Relaxed structures: SiO2

Films of SiO2 with (110) faces were cut to different thicknesses. Each has the bulk's composition, and bare surfaces. The in-plane lattice was held at the bulk's, and all atoms relaxed.

The (110) surface of SiO2 (C2221), 4.4 Å film, relaxed in r2SCAN (VASP):
12
Lattice="8.2113 0 0 0 5.0646 0 0 0 16.4094" pbc="T T F"
O 4.479 3.844 7.089
O 7.841 3.854 7.088
O 2.053 2.7 7.5
Si 0.539 2.821 8.016
Si 3.567 2.814 8.016
O 4.103 1.308 8.204
O 8.208 1.318 8.206
Si 4.644 4.869 8.394
Si 7.673 4.877 8.394
O 6.158 4.99 8.909
O 0.374 3.846 9.321
O 3.735 3.837 9.322

The (110) surface of SiO2 (C2221), 13.1 Å film, relaxed in r2SCAN (VASP):
36
Lattice="8.2113 0 0 0 5.0646 0 0 0 25.119" pbc="T T F"
O 7.448 3.367 7.179
O 4.322 4.83 7.433
O 1.958 3.544 7.885
Si 0.337 3.162 8.221
Si 3.457 3.715 8.257
Si 4.769 0.806 8.602
O 4.187 2.304 8.572
O 0.533 1.641 8.873
O 6.234 0.73 9.146
Si 7.796 0.581 9.6
O 0.142 4.141 9.574
O 3.738 4.836 9.686
O 7.784 0.933 11.209
Si 3.603 5.031 11.37
O 4.584 1.219 11.605
O 2.087 0.257 11.801
O 4.188 3.72 12.046
Si 0.575 0.451 12.357
Si 4.68 2.363 12.762
O 0.083 4.158 13.073
O 6.193 2.557 13.318
O 0.478 1.594 13.514
Si 7.709 2.847 13.749
O 3.678 1.88 13.91
O 7.844 3.042 15.433
Si 3.691 2.233 15.519
O 4.248 3.737 15.545
O 2.129 2.083 15.973
O 4.638 1.172 16.246
O 0.082 0.509 16.547
Si 0.663 2.008 16.517
Si 7.563 4.163 16.862
Si 4.443 4.716 16.898
O 6.063 4.334 17.234
O 0.216 3.048 17.686
O 3.342 4.511 17.94
